Relaxed structures: Mg2SbPO6

In Mg2SbPO6, every Mg atom was replaced by Ca, Co, Zn or Cd. Each began in the structure of Mg2SbPO6, and the atoms and the lattice relaxed within its symmetry.

Mg2SbPO6 (Cmcm), relaxed in r2SCAN (VASP):
{"group": "Cmcm", "cell": {"a": 7.782, "b": 11.905, "c": 5.215}, "sites": [["Mg", "8g", 0.1943, 0.4, 0.75], ["O", "8e", 0.164, 0, 0], ["O", "8f", 0, 0.3786, 0.008], ["O", "8g", 0.1621, 0.2318, 0.25], ["P", "4c", 0, 0.3022, 0.25], ["Sb", "4c", 0, 0.0876, 0.75]]}

Ca2SbPO6 (Cmcm), unstable to distortion according to a learned potential, relaxed in PBEsol (VASP):
{"group": "Cmcm", "cell": {"a": 8.821, "b": 12.614, "c": 5.423}, "sites": [["Ca", "8g", 0.2004, 0.3884, 0.75], ["O", "8e", 0.1451, 0, 0], ["O", "8f", 0, 0.3856, 0.0167], ["O", "8g", 0.1459, 0.2471, 0.25], ["P", "4c", 0, 0.3139, 0.25], ["Sb", "4c", 0, 0.0763, 0.75]]}

Co2SbPO6 (Cmcm), spin-polarized, not the ground state, relaxed in PBEsol (VASP):
{"group": "Cmcm", "cell": {"a": 7.808, "b": 11.825, "c": 5.184}, "sites": [["Co", "8g", 0.194, 0.4036, 0.75], ["O", "8e", 0.1632, 0, 0], ["O", "8f", 0, 0.3762, 0.0031], ["O", "8g", 0.1655, 0.2305, 0.25], ["P", "4c", 0, 0.2997, 0.25], ["Sb", "4c", 0, 0.0921, 0.75]]}

Zn2SbPO6 (Cmcm), relaxed in PBEsol (VASP):
{"group": "Cmcm", "cell": {"a": 7.785, "b": 12.013, "c": 5.214}, "sites": [["O", "8e", 0.1637, 0, 0], ["O", "8f", 0, 0.3797, 0.0057], ["O", "8g", 0.1653, 0.2353, 0.25], ["P", "4c", 0, 0.3033, 0.25], ["Sb", "4c", 0, 0.0891, 0.75], ["Zn", "8g", 0.1957, 0.3985, 0.75]]}

Cd2SbPO6 (Cmcm), unstable to distortion according to a learned potential, relaxed in PBEsol (VASP):
{"group": "Cmcm", "cell": {"a": 8.544, "b": 12.586, "c": 5.374}, "sites": [["Cd", "8g", 0.1992, 0.392, 0.75], ["O", "8e", 0.1482, 0, 0], ["O", "8f", 0, 0.3841, 0.015], ["O", "8g", 0.1518, 0.246, 0.25], ["P", "4c", 0, 0.31, 0.25], ["Sb", "4c", 0, 0.0803, 0.75]]}

Cd2SbPO6 (Cmcm), held on the lattice of Mg2SbPO6, relaxed in r2SCAN (VASP):
{"group": "Cmcm", "cell": {"a": 7.782, "b": 11.903, "c": 5.215}, "sites": [["Cd", "8g", 0.2037, 0.3885, 0.75], ["O", "8e", 0.1513, 0, 0], ["O", "8f", 0, 0.3999, 0.0167], ["O", "8g", 0.1669, 0.2619, 0.25], ["P", "4c", 0, 0.3254, 0.25], ["Sb", "4c", 0, 0.0899, 0.75]]}

Cd2SbPO6 (Cmcm), held on the lattice of Mg2SbPO6, relaxed in PBEsol (VASP):
{"group": "Cmcm", "cell": {"a": 7.815, "b": 11.906, "c": 5.221}, "sites": [["Cd", "8g", 0.2041, 0.3891, 0.75], ["O", "8e", 0.1517, 0, 0], ["O", "8f", 0, 0.3997, 0.0146], ["O", "8g", 0.1687, 0.2617, 0.25], ["P", "4c", 0, 0.3245, 0.25], ["Sb", "4c", 0, 0.0911, 0.75]]}
